Na2CaSnCl6 (R3)

Na2CaSnCl6 was built from Na2SrSnCl6 (R3) by replacing Sr by Ca.

HSE06: hybrid DFT (our DFT code), gave the structure
r2SCAN: meta-GGA DFT (our DFT code), relaxed for itself
B3LYP+SOC: hybrid DFT (our DFT code), relaxed for itself
PET-OMAD-S: machine-learned potential, relaxed for itself

Computing times, on virtual CPUs of a shared AMD EPYC server
Method | k-points | One run
HSE06 (our DFT code) | 3×3×3 | 93 s on 1 CPU
r2SCAN (our DFT code) | 5×5×5 | 89 s on 1 CPU
r2SCAN+rVV10 (our DFT code) | 5×5×5 | 32 s on 2 CPUs
TASK (VASP) | 5×5×5 | not given
B3LYP+SOC (our DFT code) | 2×2×2 | 2.5 min on 2 CPUs
HSE06+BSE (VASP) | 4×4×4 | not given
PET-OMAD-S | n/a | under 1 s on 1 CPU
One run is the wall time to compute the 10-atom cell from scratch, at fixed geometry with those k-points, plus any analysis of its bands, orbitals and charges, which differs between methods. Semilocal runs correct the energies, forces and stresses of HSE06 (our DFT code) and B3LYP+SOC (our DFT code) for a coarse k-mesh, and a single run's time leaves them out. The time of a method with +BSE in its name includes its semilocal bands and screening, but not the run whose gap it borrows.

B3LYP is a global hybrid with parameters that were fitted to molecules.

data_Na2CaSnCl6
_symmetry_space_group_name_H-M 'R3'
_symmetry_Int_Tables_number 146
_cell_length_a 7.101
_cell_length_b 7.101
_cell_length_c 18.996
_cell_angle_alpha 90
_cell_angle_beta 90
_cell_angle_gamma 120
loop_
_atom_site_label
_atom_site_fract_x
_atom_site_fract_y
_atom_site_fract_z
Na1 0 0 0.9968
Na2 0 0 0.4977
Cl1 0.0033 0.2982 0.1016
Cl2 0.3214 0.3546 0.2667
Ca1 0 0 0.1965
Sn1 0 0 0.6979

Na has 6 Cl at 2.76 to 2.92 Å; Ca has 6 Cl at 2.75 to 2.77 Å; Sn has 6 Cl at 2.86 Å.

Property | Method and value
Band gap (eV) | HSE06 gives 4.70, r2SCAN gives 4.10, B3LYP+SOC gives 5.04
Formation energy (eV/atom) | HSE06 gives −1.848, r2SCAN gives −1.984, PET-OMAD-S gives −1.769
Volume per atom (Å³) | HSE06 gives 27.65, r2SCAN gives 27.08, B3LYP+SOC gives 28.54, PET-OMAD-S gives 26.71
Bulk modulus (GPa) | B3LYP+SOC gives 24, PET-OMAD-S gives 25
Harmonic-mean electron mass (m_e) | r2SCAN gives 1.526
Harmonic-mean hole mass (m_e) | r2SCAN gives 3.36
Shear modulus (GPa) | B3LYP+SOC gives 10, PET-OMAD-S gives 9
Debye temperature from elasticity (K) | B3LYP+SOC gives 220, PET-OMAD-S gives 206

In HSE06 the gap is direct. Excitons were added by the Bethe-Salpeter equation (HSE06+BSE, in VASP), on PBEsol bands moved rigidly to the gap of HSE06. In tests, such excitons' binding energies lay up to 35% above those of published calculations. The ions are held still. In a polar crystal their screening weakens the real binding, at times severalfold if it is well under 1 eV. The equation's k-mesh and limited bands can put its refractive index 5% off, or 10% near the absorption edge. HSE06's gap is often 1 to 3 eV too narrow in a wide-gap crystal, and about 1 eV in a thin film, which puts the excitons too low by as much, and an index up to 15% too high. In HSE06+BSE, the lowest direct exciton's binding energy is 0.84 eV, the lowest bright exciton's energy is 3.86 eV and the mean refractive index at 589 nm is 2.05. The binding energy counts from the smallest direct gap, and that exciton is bright.

At 0 K, HSE06 finds no imaginary vibration at the zone centre.